InGaSe2 (Imm2)

The starting structure is that of GaSe (P-6m2), with 1/2 of the Ga replaced by In in one ordered arrangement.

The geometry is from HSE06+D3 (VASP, 450 eV cutoff) under symmetry constraints. Values from r2SCAN+D3(BJ) (VASP) and the machine-learned potential SevenNet-l3i5+D3(BJ) follow a separate relaxation.

Computing times, on virtual CPUs of a shared Intel Xeon server
Method | k-points | One run
HSE06+D3 (VASP) | 3×3×3 | 21 min on 16 CPUs
r2SCAN+D3(BJ) (VASP) | 6×6×6 | 3.4 min on 16 CPUs
r2SCAN-L (VASP) | 6×6×6 | 6.2 min on 16 CPUs
SevenNet-l3i5+D3(BJ) | n/a | 1.3 s on 1 CPU
One run is the wall time to compute the 16-atom cell from scratch, at fixed geometry with those k-points, plus any analysis of its bands, orbitals and charges, which differs between methods. Semilocal runs correct the energies, forces and stresses of HSE06+D3 (VASP) for a coarse k-mesh, and a single run's time leaves them out.

HSE06+D3 (VASP): In tests on layered crystals, this functional mostly had a layer's own lattice within 1%, but put the layers 2 to 3% too far apart. The HSE06+D3 k-mesh is coarse, which can put its gap about 0.1 eV off.

data_InGaSe2
_symmetry_space_group_name_H-M 'Imm2'
_symmetry_Int_Tables_number 44
_cell_length_a 3.883
_cell_length_b 33.623
_cell_length_c 6.762
_cell_angle_alpha 90
_cell_angle_beta 90
_cell_angle_gamma 90
loop_
_atom_site_label
_atom_site_fract_x
_atom_site_fract_y
_atom_site_fract_z
Ga1 0 0.2924 0.0007
Ga2 0 0.0371 0.6552
Se1 0 0.1755 0.6626
Se2 0 0.4288 0.3115
Se3 0 0.3253 0.678
Se4 0 0.0777 0.3512
In1 0 0.2143 0.0044
In2 0 0.4593 0.6697

Property | HSE06+D3 | r2SCAN+D3(BJ) | SevenNet-l3i5+D3(BJ)
Band gap (eV) | 1.47 | 1.01 | n/a
Formation energy (eV/atom) | n/a | −0.653 | −0.509
Volume per atom (Å³) | 27.59 | 27.01 | 27.13
Bulk modulus (GPa) | n/a | n/a | 28

In HSE06+D3 the gap is direct; the valence edge is mainly Se p. Rev-vdW-DF2 in the program VASP disagrees on the band gap, giving 0.31 eV. Local-orbital LDA in the program SIESTA disagrees on the band gap, giving 0.47 eV.

A sample of this composition has been made, with a cell that fits I4/mcm (quoted by Mobarak et al., 1997).

At 0 K, SevenNet-l3i5+D3(BJ) finds no imaginary vibration in a supercell of 64 atoms.